Relaxed structures: In3GaAl2N6

One point defect at a time was put into In3GaAl2N6: N vacancy (next to 1 Ga and 3 In); N vacancy (next to 1 Al and 3 In); N vacancy (next to 4 Al). The perfect cell has 36 atoms. Its lattice was held, and the atoms relaxed.

In3GaAl2N6 (P3m1), relaxed in PBE (VASP):
{"group": "P3m1", "cell": {"a": 3.362, "c": 16.519}, "sites": [["Al", "1b", "1/3", "2/3", 0.3425], ["Al", "1c", "2/3", "1/3", 0.4898], ["Ga", "1b", "1/3", "2/3", 0.0072], ["In", "1b", "1/3", "2/3", 0.6546], ["In", "1c", "2/3", "1/3", 0.1761], ["In", "1c", "2/3", "1/3", 0.8374], ["N", "1b", "1/3", "2/3", 0.1252], ["N", "1b", "1/3", "2/3", 0.4569], ["N", "1b", "1/3", "2/3", 0.7859], ["N", "1c", "2/3", "1/3", 0.31], ["N", "1c", "2/3", "1/3", 0.6036], ["N", "1c", "2/3", "1/3", 0.9708]]}

A neutral N vacancy (next to 1 Ga and 3 In) in In3GaAl2N6 (P3m1), 36-atom cell, spin-polarized, relaxed in PBE (VASP):
{"group": "P31m", "cell": {"a": 5.824, "c": 16.519}, "sites": [["Al", "1a", 0, 0, 0.3431], ["Al", "2b", "1/3", "2/3", 0.3418], ["Al", "3c", 0, 0.3332, 0.489], ["Ga", "1a", 0, 0, 0.9945], ["Ga", "2b", "1/3", "2/3", 0.0106], ["In", "1a", 0, 0, 0.6541], ["In", "2b", "1/3", "2/3", 0.6534], ["In", "3c", 0, 0.3048, 0.1763], ["In", "3c", 0, 0.3352, 0.8364], ["N", "1a", 0, 0, 0.4572], ["N", "1a", 0, 0, 0.7866], ["N", "2b", "1/3", "2/3", 0.1288], ["N", "2b", "1/3", "2/3", 0.4564], ["N", "2b", "1/3", "2/3", 0.7854], ["N", "3c", 0, 0.333, 0.6029], ["N", "3c", 0, 0.3332, 0.9735], ["N", "3c", 0, 0.3334, 0.3107]]}

A neutral N vacancy (next to 1 Al and 3 In) in In3GaAl2N6 (P3m1), 36-atom cell, relaxed in PBE (VASP):
{"group": "P31m", "cell": {"a": 5.824, "c": 16.519}, "sites": [["Al", "1a", 0, 0, 0.4555], ["Al", "2b", "1/3", "2/3", 0.4927], ["Al", "3c", 0, 0.6533, 0.342], ["Ga", "3c", 0, 0.6671, 0.0068], ["In", "1a", 0, 0, 0.1776], ["In", "1a", 0, 0, 0.8393], ["In", "2b", "1/3", "2/3", 0.1748], ["In", "2b", "1/3", "2/3", 0.8369], ["In", "3c", 0, 0.6937, 0.655], ["N", "1a", 0, 0, 0.3246], ["N", "1a", 0, 0, 0.972], ["N", "2b", "1/3", "2/3", 0.3113], ["N", "2b", "1/3", "2/3", 0.6062], ["N", "2b", "1/3", "2/3", 0.9711], ["N", "3c", 0, 0.6633, 0.4581], ["N", "3c", 0, 0.6677, 0.7856], ["N", "3c", 0, 0.6684, 0.1262]]}

A neutral N vacancy (next to 4 Al) in In3GaAl2N6 (P3m1), 36-atom cell, relaxed in PBE (VASP):
{"group": "P31m", "cell": {"a": 5.824, "c": 16.519}, "sites": [["Al", "1a", 0, 0, 0.3468], ["Al", "2b", "1/3", "2/3", 0.3402], ["Al", "3c", 0, 0.3637, 0.4893], ["Ga", "1a", 0, 0, 0.007], ["Ga", "2b", "1/3", "2/3", 0.0073], ["In", "1a", 0, 0, 0.6531], ["In", "2b", "1/3", "2/3", 0.6562], ["In", "3c", 0, 0.3318, 0.8379], ["In", "3c", 0, 0.332, 0.176], ["N", "1a", 0, 0, 0.1256], ["N", "1a", 0, 0, 0.7834], ["N", "2b", "1/3", "2/3", 0.1266], ["N", "2b", "1/3", "2/3", 0.4551], ["N", "2b", "1/3", "2/3", 0.7855], ["N", "3c", 0, 0.3324, 0.3133], ["N", "3c", 0, 0.3335, 0.9715], ["N", "3c", 0, 0.3346, 0.6003]]}
